Monoclinic Au8InSn2 from first principles

The starting structure is a calculated one from the Alexandria database (agm005859883).

Our DFT code relaxed the cell in PBEsol, with our DFT code's soft PAW datasets, plane waves to 420 eV, Gaussian smearing of 0.1 eV. That geometry also served for the hybrid HSE06 (our DFT code).

Computing times, on virtual CPUs of a shared AMD EPYC server
Method | k-points | One run
PBEsol (our DFT code) | 8×5×8 | 1.7 min on 1 CPU
r2SCAN (VASP) | 8×5×8 | not given
HSE06 (our DFT code) | 8×5×8 | 2.1 min on 16 CPUs
One run is the wall time to compute the 11-atom cell from scratch, at fixed geometry with those k-points, plus any analysis of its bands, orbitals and charges, which differs between methods.

HSE06 tends to make a metal's bands too wide and its moments too large, so a GGA is often nearer to measurement. The density of states is a broadened average over interpolated bands, and can be 20% or more from the value at the Fermi level itself.

data_Au8InSn2
_symmetry_space_group_name_H-M 'C2/m'
_symmetry_Int_Tables_number 12
_cell_length_a 15.255
_cell_length_b 4.152
_cell_length_c 6.705
_cell_angle_alpha 90
_cell_angle_beta 106.03
_cell_angle_gamma 90
loop_
_atom_site_label
_atom_site_fract_x
_atom_site_fract_y
_atom_site_fract_z
In1 0 0 0
Sn1 0.2814 0 0.3505
Au1 0.0867 0 0.4475
Au2 0.8214 0 0.092
Au3 0.6374 0 0.181
Au4 0.4594 0 0.2688

Property | PBEsol | HSE06
Formation energy (eV/atom) | −0.073 | n/a
Volume per atom (Å³) | 18.55 | n/a
Density of states within 0.4 eV of E_F (states/eV per atom) | 0.34 | 0.27
Highest phonon at Γ (cm⁻¹) | 138 | n/a

It has no band gap in PBEsol. It has none in HSE06 either. r2SCAN in our DFT code has no result, as its relaxation didn't settle in 14 steps. The machine-learned potential PET-OMat-S has no result, as it relaxes the parent to another structure.

At 0 K, PBEsol finds almost no stiffness against one strain.